Relaxed structures: PdF4

In PdF4, one Pd atom in 6 was replaced by Co or Pt. All runs used one cell of 30 atoms, in which the atoms and the lattice relaxed.

PdF4 (I41md), relaxed in PBEsol (Quantum ESPRESSO):
{"group": "I4_1md", "cell": {"a": 6.578, "c": 5.925}, "sites": [["F", "8b", 0, 0.2946, 0.4763], ["F", "8b", 0, 0.2972, 0.0044], ["Pd", "4a", 0, 0, 0.0117]]}

Co substituting for Pd in PdF4 (I41md), 1 in 6, spin-polarized, relaxed in PBEsol (Quantum ESPRESSO):
30
Lattice="-4.5851 -4.5851 0 -4.5871 4.5871 0 4.5861 -0.001 -8.9184" pbc="T T T"
F -0.952 -0.952 -8.744
F 0.952 0.952 -8.744
Pd 0 0 -7.466
F 1.377 -1.377 -7.437
F -1.377 1.377 -7.437
F -1.333 -3.252 -7.21
F -3.252 -1.333 -7.21
Pd -2.293 -2.293 -5.935
F -0.916 -0.916 -5.916
F 0.916 0.916 -5.916
F -3.688 0.899 -5.667
F -0.899 3.688 -5.667
F -1.3 -3.285 -4.467
F -3.285 -1.3 -4.467
Co -4.586 0.001 -4.542
F -1.347 1.347 -4.412
F -3.24 3.24 -4.412
F -5.48 -0.893 -3.104
F -3.692 0.895 -3.104
Pd -2.294 2.294 -3.129
F -3.638 -3.638 -2.88
F -0.947 -0.947 -2.88
Pd 0 0 -1.598
F -1.378 1.378 -1.574
F -3.21 3.21 -1.574
F -3.242 -1.343 -1.352
F -5.93 1.345 -1.352
Pd -2.293 -2.293 -0.072
F -3.67 -3.67 -0.043
F -0.915 -0.915 -0.043

Pt substituting for Pd in PdF4 (I41md), 1 in 6, relaxed in PBEsol (Quantum ESPRESSO):
30
Lattice="-4.6701 -4.6701 0 -4.661 4.661 0 4.6656 0.0046 -8.866" pbc="T T T"
F -0.957 -0.957 -8.73
F 0.957 0.957 -8.73
Pd 0 0 -7.461
F 1.383 -1.383 -7.417
F -1.383 1.383 -7.417
F -1.374 -3.296 -7.259
F -3.296 -1.374 -7.259
Pd -2.335 -2.335 -5.991
F -0.951 -0.951 -5.943
F 0.951 0.951 -5.943
F -3.701 0.96 -5.771
F -0.96 3.701 -5.771
Pt -4.666 -0.005 -4.492
F -1.385 -3.285 -4.446
F -3.285 -1.385 -4.446
F -1.373 1.373 -4.293
F -3.288 3.288 -4.293
F -5.597 -0.936 -2.98
F -3.734 0.927 -2.98
Pd -2.33 2.33 -3.019
F -3.713 -3.713 -2.81
F -0.958 -0.958 -2.81
Pd 0 0 -1.541
F -1.384 1.384 -1.497
F -3.277 3.277 -1.497
F -3.292 -1.379 -1.341
F -6.039 1.369 -1.341
Pd -2.335 -2.335 -0.071
F -3.719 -3.719 -0.024
F -0.951 -0.951 -0.024
